Relaxed structures: CoNiCuAl

In CoNiCuAl, every Al atom was replaced by Ga or In. Each began in the structure of CoNiCuAl, and the atoms and the lattice relaxed within its symmetry.

CoNiCuAl (F-43m), spin-polarized, not the ground state, relaxed in PBEsol (Quantum ESPRESSO):
{"group": "F-43m", "cell": {"a": 5.64}, "sites": [["Al", "4a", 0, 0, 0], ["Co", "4d", 0.25, 0.25, 0.75], ["Cu", "4c", 0.25, 0.25, 0.25], ["Ni", "4b", 0, 0, 0.5]]}

CoNiCuAl (F-43m), spin-polarized, not the ground state, relaxed in RPBE (VASP):
{"group": "F-43m", "cell": {"a": 5.786}, "sites": [["Al", "4a", 0, 0, 0], ["Co", "4d", 0.25, 0.25, 0.75], ["Cu", "4c", 0.25, 0.25, 0.25], ["Ni", "4b", 0, 0, 0.5]]}

CoNiCuAl (F-43m), spin-polarized, not the ground state, relaxed in r2SCAN (GPAW) (doubtful):
{"group": "F-43m", "cell": {"a": 5.716}, "sites": [["Al", "4a", 0, 0, 0], ["Co", "4d", 0.25, 0.25, 0.75], ["Cu", "4c", 0.25, 0.25, 0.25], ["Ni", "4b", 0, 0, 0.5]]}

CoNiCuGa (F-43m), spin-polarized, unstable to distortion according to a learned potential, relaxed in RPBE (VASP):
{"group": "F-43m", "cell": {"a": 5.815}, "sites": [["Co", "4d", 0.25, 0.25, 0.75], ["Cu", "4c", 0.25, 0.25, 0.25], ["Ga", "4a", 0, 0, 0], ["Ni", "4b", 0, 0, 0.5]]}

CoNiCuIn (F-43m), spin-polarized, unstable to distortion according to a learned potential, relaxed in RPBE (VASP):
{"group": "F-43m", "cell": {"a": 6.089}, "sites": [["Co", "4d", 0.25, 0.25, 0.75], ["Cu", "4c", 0.25, 0.25, 0.25], ["In", "4a", 0, 0, 0], ["Ni", "4b", 0, 0, 0.5]]}

CoNiCuIn (F-43m), spin-polarized, unstable to distortion according to a learned potential, relaxed in r2SCAN (GPAW) (doubtful):
{"group": "F-43m", "cell": {"a": 5.992}, "sites": [["Co", "4d", 0.25, 0.25, 0.75], ["Cu", "4c", 0.25, 0.25, 0.25], ["In", "4a", 0, 0, 0], ["Ni", "4b", 0, 0, 0.5]]}

CoNiCuIn (F-43m), held on the lattice of CoNiCuAl, spin-polarized, relaxed in PBEsol (Quantum ESPRESSO):
{"group": "F-43m", "cell": {"a": 5.641}, "sites": [["Co", "4d", 0.25, 0.25, 0.75], ["Cu", "4c", 0.25, 0.25, 0.25], ["In", "4a", 0, 0, 0], ["Ni", "4b", 0, 0, 0.5]]}

CoNiCuIn (F-43m), held on the lattice of CoNiCuAl, spin-polarized, relaxed in RPBE (VASP) (doubtful):
{"group": "F-43m", "cell": {"a": 5.785}, "sites": [["Co", "4d", 0.25, 0.25, 0.75], ["Cu", "4c", 0.25, 0.25, 0.25], ["In", "4a", 0, 0, 0], ["Ni", "4b", 0, 0, 0.5]]}
